Relaxed structures: Nb2Se3

Biaxial strain was applied to Nb2Se3 in the (100) plane. Positive strain is tensile. The atoms and the rest of the lattice relaxed, so that the only stress is the imposed one.

Nb2Se3 (P21/m), relaxed in r2SCAN (our DFT code):
{"group": "P2_1/m", "cell": {"a": 6.601, "b": 3.472, "c": 9.278, "beta": 104.05}, "sites": [["Nb", "2e", 0.1144, 0.75, 0.134], ["Nb", "2e", 0.3216, 0.75, 0.5025], ["Se", "2e", 0.0331, 0.25, 0.3423], ["Se", "2e", 0.2701, 0.25, 0.9879], ["Se", "2e", 0.4755, 0.25, 0.7022]]}

Nb2Se3 (P21/m), relaxed in PBEsol (GPAW):
{"group": "P2_1/m", "cell": {"a": 6.51, "b": 3.373, "c": 9.11, "beta": 103.57}, "sites": [["Nb", "2e", 0.1133, 0.75, 0.1361], ["Nb", "2e", 0.3138, 0.75, 0.5026], ["Se", "2e", 0.0218, 0.25, 0.3428], ["Se", "2e", 0.2748, 0.25, 0.9842], ["Se", "2e", 0.4803, 0.25, 0.7054]]}

Nb2Se3 (P21/m), relaxed in PBEsol+D3(BJ)-ATM (our DFT code):
{"group": "P2_1/m", "cell": {"a": 6.429, "b": 3.334, "c": 9.01, "beta": 103.4}, "sites": [["Nb", "2e", 0.113, 0.75, 0.136], ["Nb", "2e", 0.3119, 0.75, 0.5025], ["Se", "2e", 0.0174, 0.25, 0.342], ["Se", "2e", 0.2791, 0.25, 0.9832], ["Se", "2e", 0.479, 0.25, 0.7076]]}

Nb2Se3 (P21/m), relaxed in HSE06 (our DFT code):
{"group": "P2_1/m", "cell": {"a": 6.567, "b": 3.439, "c": 9.198, "beta": 104.16}, "sites": [["Nb", "2e", 0.1139, 0.75, 0.134], ["Nb", "2e", 0.3219, 0.75, 0.5028], ["Se", "2e", 0.0317, 0.25, 0.3427], ["Se", "2e", 0.2714, 0.25, 0.9869], ["Se", "2e", 0.4761, 0.25, 0.7036]]}

Nb2Se3 (P21/m), +1.2% biaxial strain in the (100) plane, relaxed in r2SCAN (our DFT code):
{"group": "P2_1/m", "cell": {"a": 6.566, "b": 3.513, "c": 9.394, "beta": 104.5}, "sites": [["Nb", "2e", 0.1155, 0.75, 0.1344], ["Nb", "2e", 0.3216, 0.75, 0.5015], ["Se", "2e", 0.0341, 0.25, 0.3407], ["Se", "2e", 0.2707, 0.25, 0.9915], ["Se", "2e", 0.4733, 0.25, 0.6992]]}

Nb2Se3 (P21/m), +1.2% biaxial strain in the (100) plane, relaxed in PBEsol (GPAW):
{"group": "P2_1/m", "cell": {"a": 6.459, "b": 3.413, "c": 9.219, "beta": 103.85}, "sites": [["Nb", "2e", 0.1132, 0.75, 0.1362], ["Nb", "2e", 0.3143, 0.75, 0.5019], ["Se", "2e", 0.0224, 0.25, 0.3417], ["Se", "2e", 0.2766, 0.25, 0.9884], ["Se", "2e", 0.4777, 0.25, 0.703]]}

Nb2Se3 (P21/m), +1.2% biaxial strain in the (100) plane, relaxed in PBEsol+D3(BJ)-ATM (our DFT code):
{"group": "P2_1/m", "cell": {"a": 6.376, "b": 3.374, "c": 9.12, "beta": 103.59}, "sites": [["Nb", "2e", 0.1129, 0.75, 0.136], ["Nb", "2e", 0.3125, 0.75, 0.502], ["Se", "2e", 0.0181, 0.25, 0.341], ["Se", "2e", 0.281, 0.25, 0.9872], ["Se", "2e", 0.4762, 0.25, 0.7054]]}

Nb2Se3 (P21/m), +1.2% biaxial strain in the (100) plane, relaxed in HSE06 (our DFT code):
{"group": "P2_1/m", "cell": {"a": 6.533, "b": 3.481, "c": 9.308, "beta": 104.58}, "sites": [["Nb", "2e", 0.1142, 0.75, 0.134], ["Nb", "2e", 0.3217, 0.75, 0.5016], ["Se", "2e", 0.0325, 0.25, 0.3413], ["Se", "2e", 0.2726, 0.25, 0.9909], ["Se", "2e", 0.474, 0.25, 0.7007]]}

Nb2Se3 (P21/m), +2.4% biaxial strain in the (100) plane, relaxed in r2SCAN (our DFT code):
{"group": "P2_1/m", "cell": {"a": 6.537, "b": 3.554, "c": 9.506, "beta": 105.02}, "sites": [["Nb", "2e", 0.1164, 0.75, 0.1345], ["Nb", "2e", 0.3215, 0.75, 0.5], ["Se", "2e", 0.035, 0.25, 0.3388], ["Se", "2e", 0.2714, 0.25, 0.9954], ["Se", "2e", 0.471, 0.25, 0.6961]]}

Nb2Se3 (P21/m), +2.4% biaxial strain in the (100) plane, relaxed in PBEsol (GPAW):
{"group": "P2_1/m", "cell": {"a": 6.411, "b": 3.453, "c": 9.329, "beta": 104.2}, "sites": [["Nb", "2e", 0.1131, 0.75, 0.1363], ["Nb", "2e", 0.3145, 0.75, 0.5013], ["Se", "2e", 0.0227, 0.25, 0.3406], ["Se", "2e", 0.2785, 0.25, 0.993], ["Se", "2e", 0.4753, 0.25, 0.7003]]}

Nb2Se3 (P21/m), +2.4% biaxial strain in the (100) plane, relaxed in PBEsol+D3(BJ)-ATM (our DFT code):
{"group": "P2_1/m", "cell": {"a": 6.327, "b": 3.414, "c": 9.228, "beta": 103.87}, "sites": [["Nb", "2e", 0.1127, 0.75, 0.1362], ["Nb", "2e", 0.3128, 0.75, 0.5015], ["Se", "2e", 0.0187, 0.25, 0.34], ["Se", "2e", 0.2828, 0.25, 0.9916], ["Se", "2e", 0.4738, 0.25, 0.7029]]}

Nb2Se3 (P21/m), +2.4% biaxial strain in the (100) plane, relaxed in HSE06 (our DFT code):
{"group": "P2_1/m", "cell": {"a": 6.506, "b": 3.522, "c": 9.418, "beta": 105.08}, "sites": [["Nb", "2e", 0.1147, 0.75, 0.1341], ["Nb", "2e", 0.3215, 0.75, 0.5002], ["Se", "2e", 0.0333, 0.25, 0.3397], ["Se", "2e", 0.2736, 0.25, 0.9949], ["Se", "2e", 0.4721, 0.25, 0.6977]]}

Nb2Se3 (P21/m), +3.6% biaxial strain in the (100) plane, relaxed in r2SCAN (our DFT code):
{"group": "P2_1/m", "cell": {"a": 6.513, "b": 3.596, "c": 9.618, "beta": 105.65}, "sites": [["Nb", "2e", 0.1174, 0.75, 0.1344], ["Nb", "2e", 0.3211, 0.75, 0.4982], ["Se", "2e", 0.036, 0.25, 0.3367], ["Se", "2e", 0.2723, 0.25, 0.9995], ["Se", "2e", 0.4687, 0.25, 0.6927]]}

Nb2Se3 (P21/m), +3.6% biaxial strain in the (100) plane, relaxed in PBEsol (GPAW):
{"group": "P2_1/m", "cell": {"a": 6.367, "b": 3.494, "c": 9.438, "beta": 104.66}, "sites": [["Nb", "2e", 0.113, 0.75, 0.1365], ["Nb", "2e", 0.3147, 0.75, 0.5005], ["Se", "2e", 0.0231, 0.25, 0.3393], ["Se", "2e", 0.2802, 0.25, 0.9979], ["Se", "2e", 0.4731, 0.25, 0.6974]]}

Nb2Se3 (P21/m), +3.6% biaxial strain in the (100) plane, relaxed in PBEsol+D3(BJ)-ATM (our DFT code):
{"group": "P2_1/m", "cell": {"a": 6.277, "b": 3.454, "c": 9.336, "beta": 104.22}, "sites": [["Nb", "2e", 0.1123, 0.75, 0.1364], ["Nb", "2e", 0.3128, 0.75, 0.5009], ["Se", "2e", 0.019, 0.25, 0.3388], ["Se", "2e", 0.2849, 0.25, 0.9964], ["Se", "2e", 0.4717, 0.25, 0.7002]]}

Nb2Se3 (P21/m), +3.6% biaxial strain in the (100) plane, relaxed in HSE06 (our DFT code):
{"group": "P2_1/m", "cell": {"a": 6.488, "b": 3.563, "c": 9.529, "beta": 105.71}, "sites": [["Nb", "2e", 0.1158, 0.75, 0.1337], ["Nb", "2e", 0.3215, 0.75, 0.4985], ["Se", "2e", 0.0345, 0.25, 0.3373], ["Se", "2e", 0.2744, 0.25, 0.9993], ["Se", "2e", 0.4701, 0.25, 0.6944]]}

Nb2Se3 (P21/m), +3.6% biaxial strain in the (100) plane, other dimensions held, relaxed in r2SCAN (our DFT code):
{"group": "P2_1/m", "cell": {"a": 6.619, "b": 3.596, "c": 9.617, "beta": 104.56}, "sites": [["Nb", "2e", 0.1178, 0.75, 0.1344], ["Nb", "2e", 0.3246, 0.75, 0.5001], ["Se", "2e", 0.0427, 0.25, 0.339], ["Se", "2e", 0.2652, 0.25, 0.9949], ["Se", "2e", 0.4707, 0.25, 0.6941]]}

Nb2Se3 (P21/m), +3.6% biaxial strain in the (100) plane, other dimensions held, relaxed in PBEsol (GPAW):
{"group": "P2_1/m", "cell": {"a": 6.522, "b": 3.494, "c": 9.438, "beta": 104.03}, "sites": [["Nb", "2e", 0.1139, 0.75, 0.1364], ["Nb", "2e", 0.3178, 0.75, 0.5017], ["Se", "2e", 0.0299, 0.25, 0.3419], ["Se", "2e", 0.2717, 0.25, 0.9926], ["Se", "2e", 0.4768, 0.25, 0.6982]]}

Nb2Se3 (P21/m), +3.6% biaxial strain in the (100) plane, other dimensions held, relaxed in PBEsol+D3(BJ)-ATM (our DFT code):
{"group": "P2_1/m", "cell": {"a": 6.442, "b": 3.454, "c": 9.336, "beta": 103.87}, "sites": [["Nb", "2e", 0.1132, 0.75, 0.1362], ["Nb", "2e", 0.3154, 0.75, 0.5019], ["Se", "2e", 0.0242, 0.25, 0.3414], ["Se", "2e", 0.2768, 0.25, 0.9916], ["Se", "2e", 0.4758, 0.25, 0.7008]]}

Nb2Se3 (P21/m), +3.6% biaxial strain in the (100) plane, other dimensions held, relaxed in HSE06 (our DFT code):
{"group": "P2_1/m", "cell": {"a": 6.578, "b": 3.563, "c": 9.528, "beta": 104.63}, "sites": [["Nb", "2e", 0.1161, 0.75, 0.1335], ["Nb", "2e", 0.3246, 0.75, 0.5006], ["Se", "2e", 0.0406, 0.25, 0.3396], ["Se", "2e", 0.2679, 0.25, 0.9948], ["Se", "2e", 0.4725, 0.25, 0.6958]]}
